Relaxed structures: Au2Ag2Ga

In Au2Ag2Ga, a fraction x of the Ga atoms was replaced by Sn. Every composition used one cell of 10 atoms with 2 of these sites, and the atoms and the lattice relaxed.

Au2Ag2Ga (C2/c), relaxed in r2SCAN (VASP) (doubtful: the k-mesh, or the interpolation on it, may be too coarse):
{"group": "C2/c", "cell": {"a": 10.189, "b": 5.196, "c": 7.037, "beta": 112.41}, "sites": [["Ag", "8f", 0.1067, 0.1313, 0.4551], ["Au", "8f", 0.1781, 0.3661, 0.1406], ["Ga", "4e", 0, 0.3446, 0.75]]}

Au2Ag2Ga (C2/c), relaxed in HSEsol (our DFT code) (doubtful: the k-mesh, or the interpolation on it, may be too coarse):
{"group": "C2/c", "cell": {"a": 9.731, "b": 5.125, "c": 7.236, "beta": 113.22}, "sites": [["Ag", "8f", 0.1026, 0.1466, 0.4521], ["Au", "8f", 0.1887, 0.3531, 0.1437], ["Ga", "4e", 0, 0.3477, 0.75]]}

Au2Ag2Ga (C2/c), relaxed in HSE06 (our DFT code) (doubtful: the k-mesh, or the interpolation on it, may be too coarse):
{"group": "C2/c", "cell": {"a": 9.887, "b": 5.203, "c": 7.308, "beta": 113.14}, "sites": [["Ag", "8f", 0.1033, 0.145, 0.4525], ["Au", "8f", 0.1877, 0.3532, 0.143], ["Ga", "4e", 0, 0.3505, 0.75]]}

Au4Ag4GaSn (C2), relaxed in r2SCAN (VASP) (doubtful: the k-mesh, or the interpolation on it, may be too coarse):
{"group": "C2", "cell": {"a": 10.11, "b": 5.205, "c": 7.355, "beta": 112.13}, "sites": [["Ag", "4c", 0.1039, 0.1478, 0.2049], ["Ag", "4c", 0.1051, 0.8587, 0.6997], ["Au", "4c", 0.1889, 0.6477, 0.405], ["Au", "4c", 0.1896, 0.3404, 0.8885], ["Ga", "2b", 0, 0.36, 0.5], ["Sn", "2a", 0, 0.6509, 0]]}

Au4Ag4GaSn (C2), relaxed in HSEsol (our DFT code) (doubtful: the k-mesh, or the interpolation on it, may be too coarse):
{"group": "C2", "cell": {"a": 9.915, "b": 5.136, "c": 7.333, "beta": 112.3}, "sites": [["Ag", "4c", 0.1018, 0.1526, 0.2037], ["Ag", "4c", 0.1028, 0.8503, 0.699], ["Au", "4c", 0.1932, 0.3378, 0.8916], ["Au", "4c", 0.1953, 0.6551, 0.4054], ["Ga", "2b", 0, 0.3561, 0.5], ["Sn", "2a", 0, 0.6522, 0]]}

Au4Ag4GaSn (C2), relaxed in HSE06 (our DFT code) (doubtful: the k-mesh, or the interpolation on it, may be too coarse):
{"group": "C2", "cell": {"a": 10.078, "b": 5.221, "c": 7.398, "beta": 112.27}, "sites": [["Ag", "4c", 0.1025, 0.1506, 0.2041], ["Ag", "4c", 0.1039, 0.8522, 0.6996], ["Au", "4c", 0.192, 0.3375, 0.8904], ["Au", "4c", 0.194, 0.6549, 0.4047], ["Ga", "2b", 0, 0.3607, 0.5], ["Sn", "2a", 0, 0.6489, 0]]}

Au2Ag2Sn (C2/c), relaxed in HSEsol (our DFT code) (doubtful: the k-mesh, or the interpolation on it, may be too coarse):
{"group": "C2/c", "cell": {"a": 9.899, "b": 5.191, "c": 7.548, "beta": 112.5}, "sites": [["Ag", "8f", 0.1032, 0.1528, 0.4497], ["Au", "8f", 0.1989, 0.3286, 0.153], ["Sn", "4e", 0, 0.3514, 0.75]]}
